Crystal record: MnCo2Pd4Pt (Fmm2)

This crystal was built from MnCo2Ni5 (Fmm2) by replacing 20% of the Ni by Pt in an ordered pattern, then replacing Ni by Pd.

Structure relaxed by r2SCAN in the program VASP. Relaxed separately: PBEsol (VASP) and the machine-learned potential MACE-MPA-0.

Computing times, on virtual CPUs of a shared Intel Xeon server
Method | k-points | One run
r2SCAN (VASP) | 10×10×10 | not given
PBEsol (VASP) | 10×10×10 | not given
v2-sregTM (VASP) | 10×10×10 | not given
MACE-MPA-0 | n/a | under 1 s on 1 CPU
PBEsol+DMFT (w2dynamics) | 8×8×8 | 17 min on 16 CPUs
One run is the wall time to compute the 8-atom cell from scratch, at fixed geometry with those k-points, plus any analysis of its bands, orbitals and charges, which differs between methods. DMFT's k-points and times are for primitive cells, which can have fewer atoms, and one run covers its bands and all the iterations of its loop.

The formation energy's elemental references include antiferromagnetic fcc Mn. The density of states is a broadened average over interpolated bands, and can be 20% or more from the value at the Fermi level itself. The spins were started parallel, and another order may lie lower.

The crystal is orthorhombic (Fmm2). Its primitive cell in extended XYZ format, in Å:
8
Lattice="0 4.437 4.7089 2.7226 0 4.7089 2.7226 4.437 0" pbc="T T T"
Mn 2.723 4.437 9.417
Co 2.723 6.603 6.289
Co 2.723 2.271 6.289
Pt 2.723 4.437 4.729
Pd 1.361 2.219 3.952
Pd 4.084 6.656 8.661
Pd 4.102 4.437 7.031
Pd 1.343 4.437 7.031

Formation energy (eV/atom): r2SCAN gives −0.170, PBEsol gives −0.024, MACE-MPA-0 gives −0.052
Spin moment per atom (μB): r2SCAN gives 1.24, PBEsol gives 1.19
Volume per atom (Å³): r2SCAN gives 14.22, PBEsol gives 13.66, MACE-MPA-0 gives 14.53
Density of states at E_F (states/eV per atom): r2SCAN gives 0.64, PBEsol gives 1.02

It has no band gap in r2SCAN, and the states at the Fermi level are mainly Co d and Pd d. Dynamical mean-field theory (PBEsol+DMFT in w2dynamics; U = 7.3 eV and J = 0.88 eV on Co d; U = 6 eV and J = 0.76 eV on Mn d; U = 5.1 eV and J = 0.7 eV on Pd d) describes the paramagnet at 600 K. Such results depend on U and J. The paramagnet is a bad metal, in which d electrons of Mn and Co scatter too strongly to form quasiparticles, so it has no mass enhancement. It has unscreened d moments of up to 4.1 μB.

At 0 K, MACE-MPA-0 finds it unstable, with imaginary vibration at the zone centre (down to 41i cm⁻¹).